Relaxed structures: Cu2NiSn

In Cu2NiSn at 2.5 GPa, every Ni atom was replaced by Co, Pd or Au. Each began in the structure of Cu2NiSn, and the atoms and the lattice relaxed at 2.5 GPa within its symmetry.

Cu2NiSn (R3m), at 2.5 GPa, relaxed in PBEsol:
{"group": "R3m", "cell": {"a": 4.202, "c": 20.609}, "sites": [["Cu", "3a", 0, 0, 0.1231], ["Cu", "3a", 0, 0, 0.3764], ["Cu", "3a", 0, 0, 0.7497], ["Cu", "3a", 0, 0, 0.873], ["Ni", "3a", 0, 0, 0.2493], ["Ni", "3a", 0, 0, 0.628], ["Sn", "3a", 0, 0, 0.5048], ["Sn", "3a", 0, 0, 0.9957]]}

Cu2CoSn (R3m), at 2.5 GPa, spin-polarized, relaxed in PBEsol:
{"group": "R3m", "cell": {"a": 4.186, "c": 20.77}, "sites": [["Co", "3a", 0, 0, 0.377], ["Co", "3a", 0, 0, 0.7462], ["Cu", "3a", 0, 0, 0.1262], ["Cu", "3a", 0, 0, 0.2517], ["Cu", "3a", 0, 0, 0.6224], ["Cu", "3a", 0, 0, 0.8758], ["Sn", "3a", 0, 0, 0.0033], ["Sn", "3a", 0, 0, 0.4973]]}

Cu2PdSn (R3m), at 2.5 GPa, relaxed in PBEsol:
{"group": "R3m", "cell": {"a": 4.328, "c": 21.229}, "sites": [["Cu", "3a", 0, 0, 0.1192], ["Cu", "3a", 0, 0, 0.378], ["Cu", "3a", 0, 0, 0.755], ["Cu", "3a", 0, 0, 0.8726], ["Pd", "3a", 0, 0, 0.2423], ["Pd", "3a", 0, 0, 0.6322], ["Sn", "3a", 0, 0, 0.5021], ["Sn", "3a", 0, 0, 0.9986]]}

Cu2AuSn (R3m), at 2.5 GPa, relaxed in PBEsol:
{"group": "R3m", "cell": {"a": 4.399, "c": 21.977}, "sites": [["Au", "3a", 0, 0, 0.242], ["Au", "3a", 0, 0, 0.6305], ["Cu", "3a", 0, 0, 0.1224], ["Cu", "3a", 0, 0, 0.378], ["Cu", "3a", 0, 0, 0.7542], ["Cu", "3a", 0, 0, 0.8704], ["Sn", "3a", 0, 0, 0.0064], ["Sn", "3a", 0, 0, 0.4961]]}
